Relaxed structures: Ta8Nb2Pd

In Ta8Nb2Pd, every Pd atom was replaced by Ni or Pt. Each began in the structure of Ta8Nb2Pd, and the atoms and the lattice relaxed within its symmetry.

Ta8Nb2Ni (C2/m), relaxed in PBEsol (VASP):
{"group": "C2/m", "cell": {"a": 16.392, "b": 3.281, "c": 7.194, "beta": 104.93}, "sites": [["Nb", "4i", 0.2267, 0.5, 0.6347], ["Ni", "2a", 0, 0, 0], ["Ta", "4i", 0.0433, 0.5, 0.7338], ["Ta", "4i", 0.0902, 0, 0.4546], ["Ta", "4i", 0.1324, 0.5, 0.1743], ["Ta", "4i", 0.1818, 0, 0.907]]}

Ta8Nb2Pt (C2/m), relaxed in PBEsol (VASP):
{"group": "C2/m", "cell": {"a": 16.499, "b": 3.304, "c": 7.241, "beta": 105.2}, "sites": [["Nb", "4i", 0.2266, 0.5, 0.635], ["Pt", "2a", 0, 0, 0], ["Ta", "4i", 0.0445, 0.5, 0.7273], ["Ta", "4i", 0.0906, 0, 0.4546], ["Ta", "4i", 0.1361, 0.5, 0.1796], ["Ta", "4i", 0.1824, 0, 0.9081]]}
